Relaxed structures: MnCoIn

In MnCoIn, every Mn atom was replaced by Fe or Re. Each began in the structure of MnCoIn, and the atoms and the lattice relaxed within its symmetry.

MnCoIn (I4mm), spin-polarized, relaxed in LDA (our DFT code):
{"group": "I4mm", "cell": {"a": 3.027, "c": 8.963}, "sites": [["Co", "2a", 0, 0, 0.6431], ["In", "2a", 0, 0, 0.324], ["Mn", "2a", 0, 0, 0.0147]]}

FeCoIn (I4mm), spin-polarized, relaxed in PBEsol (VASP) (doubtful):
{"group": "I4mm", "cell": {"a": 2.997, "c": 9.215}, "sites": [["Co", "2a", 0, 0, 0.6415], ["Fe", "2a", 0, 0, 0.0145], ["In", "2a", 0, 0, 0.3257]]}

FeCoIn (I4mm), spin-polarized, relaxed in LDA (our DFT code):
{"group": "I4mm", "cell": {"a": 2.94, "c": 9.185}, "sites": [["Co", "2a", 0, 0, 0.6421], ["Fe", "2a", 0, 0, 0.0139], ["In", "2a", 0, 0, 0.3258]]}

FeCoIn (I4mm), spin-polarized, relaxed in r2SCAN (our DFT code):
{"group": "I4mm", "cell": {"a": 3.056, "c": 9.332}, "sites": [["Co", "2a", 0, 0, 0.6394], ["Fe", "2a", 0, 0, 0.017], ["In", "2a", 0, 0, 0.3254]]}

ReCoIn (I4mm), spin-polarized, relaxed in LDA (our DFT code):
{"group": "I4mm", "cell": {"a": 2.775, "c": 11.128}, "sites": [["Co", "2a", 0, 0, 0.6471], ["In", "2a", 0, 0, 0.3194], ["Re", "2a", 0, 0, 0.0153]]}

ReCoIn (I4mm), spin-polarized, relaxed in r2SCAN (our DFT code):
{"group": "I4mm", "cell": {"a": 2.816, "c": 11.257}, "sites": [["Co", "2a", 0, 0, 0.6476], ["In", "2a", 0, 0, 0.3199], ["Re", "2a", 0, 0, 0.0143]]}

ReCoIn (I4mm), held on the lattice of MnCoIn, relaxed in PBEsol (VASP):
{"group": "I4mm", "cell": {"a": 3.102, "c": 9.032}, "sites": [["Co", "2a", 0, 0, 0.6494], ["In", "2a", 0, 0, 0.3194], ["Re", "2a", 0, 0, 0.013]]}

ReCoIn (I4mm), held on the lattice of MnCoIn, relaxed in LDA (our DFT code):
{"group": "I4mm", "cell": {"a": 3.027, "c": 8.965}, "sites": [["Co", "2a", 0, 0, 0.6518], ["In", "2a", 0, 0, 0.3179], ["Re", "2a", 0, 0, 0.0121]]}

ReCoIn (I4mm), held on the lattice of MnCoIn, relaxed in r2SCAN (our DFT code):
{"group": "I4mm", "cell": {"a": 3.129, "c": 9.3}, "sites": [["Co", "2a", 0, 0, 0.6466], ["In", "2a", 0, 0, 0.3201], ["Re", "2a", 0, 0, 0.0151]]}
